Relaxed structures: H3Cu2O3Cl

In H3Cu2O3Cl, every Cl atom was replaced by Br or I. Each began in the structure of H3Cu2O3Cl, and the atoms and the lattice relaxed within its symmetry.

H3Cu2O3Br (R-3m), relaxed in PBEsol (VASP):
{"group": "R-3m", "cell": {"a": 6.958, "c": 13.952}, "sites": [["Br", "6c", 0, 0, 0.1825], ["Cu", "3b", 0, 0, 0.5], ["Cu", "9e", 0, 0.5, 0], ["H", "18h", 0.0617, 0.5308, 0.7535], ["O", "18h", 0.0905, 0.5452, 0.2757]]}

H3Cu2O3I (R-3m), spin-polarized, unstable to distortion according to a learned potential, relaxed in r2SCAN (VASP):
{"group": "R-3m", "cell": {"a": 7.105, "c": 14.713}, "sites": [["Cu", "3b", 0, 0, 0.5], ["Cu", "9e", 0, 0.5, 0], ["H", "18h", 0.0546, 0.5273, 0.75], ["I", "6c", 0, 0, 0.1906], ["O", "18h", 0.093, 0.5465, 0.2747]]}

H3Cu2O3I (R-3m), spin-polarized, unstable to distortion according to a learned potential, relaxed in PBEsol (VASP) (doubtful):
{"group": "R-3m", "cell": {"a": 7.091, "c": 14.462}, "sites": [["Cu", "3b", 0, 0, 0.5], ["Cu", "9e", 0, 0.5, 0], ["H", "18h", 0.0544, 0.5272, 0.7496], ["I", "6c", 0, 0, 0.1871], ["O", "18h", 0.0958, 0.5479, 0.2769]]}

H3Cu2O3Br (R-3m), held on the lattice of H3Cu2O3Cl, relaxed in r2SCAN (VASP):
{"group": "R-3m", "cell": {"a": 6.899, "c": 13.753}, "sites": [["Br", "6c", 0, 0, 0.1831], ["Cu", "3b", 0, 0, 0.5], ["Cu", "9e", 0, 0.5, 0], ["H", "18h", 0.0642, 0.5321, 0.7518], ["O", "18h", 0.0873, 0.5436, 0.2765]]}

H3Cu2O3Br (R-3m), held on the lattice of H3Cu2O3Cl, relaxed in PBEsol (VASP):
{"group": "R-3m", "cell": {"a": 6.884, "c": 13.608}, "sites": [["Br", "6c", 0, 0, 0.1832], ["Cu", "3b", 0, 0, 0.5], ["Cu", "9e", 0, 0.5, 0], ["H", "18h", 0.0661, 0.533, 0.7542], ["O", "18h", 0.0878, 0.5439, 0.2756]]}
